Computed properties of HgZnSb (P4/nmm)

This crystal was built from NaZnSb (P4/nmm) by replacing Na by Hg.

r2SCAN: meta-GGA DFT (VASP), gave the structure
PBE: plane-wave DFT (VASP), relaxed for itself
PET-OMAD-S: machine-learned potential, relaxed for itself

Computing times, on virtual CPUs of a shared server
Method | k-points | One run
r2SCAN (VASP) | 8×8×5 | not given
r2SCAN (GPAW) | 8×8×5 | 3.6 min on 8 CPUs
PBE (VASP) | 8×8×5 | not given
rSCAN (VASP) | 8×8×5 | not given
PET-OMAD-S | n/a | under 1 s on 1 CPU
One run is the wall time to compute the 6-atom cell from scratch, at fixed geometry with those k-points, plus any analysis of its bands, orbitals and charges, which differs between methods.

The cell's proportions changed by 62% as it relaxed. The density of states is a broadened average over interpolated bands, and can be 20% or more from the value at the Fermi level itself.

The crystal is tetragonal (P4/nmm). Its primitive cell in fractional coordinates:
a, b, c = 3.868, 3.868, 10.404 Å; α, β, γ = 90°, 90°, 90°
Hg 0 0.5 0.417
Hg 0.5 0 0.583
Zn 0.5 0.5 0
Zn 0 0 0
Sb 0.5 0 0.1856
Sb 0 0.5 0.8144

At 0 K, PBE finds almost no stiffness against one strain. In r2SCAN it is unstable against its elements.

Property | Method and value
Formation energy (eV/atom) | r2SCAN gives 0.054, PBE gives 0.053, PET-OMAD-S gives 0.071
Volume per atom (Å³) | r2SCAN gives 25.94, PBE gives 26.68, PET-OMAD-S gives 23.54
Density of states at E_F (states/eV per atom) | r2SCAN gives 0.27, PBE gives 0.29
Highest phonon at Γ (cm⁻¹) | PBE gives 172, PET-OMAD-S gives 177

It has no band gap in r2SCAN. With 10×10×6 k-points in place of 8×8×5, r2SCAN gives a density of states at E_F of 0.23 states/eV per atom.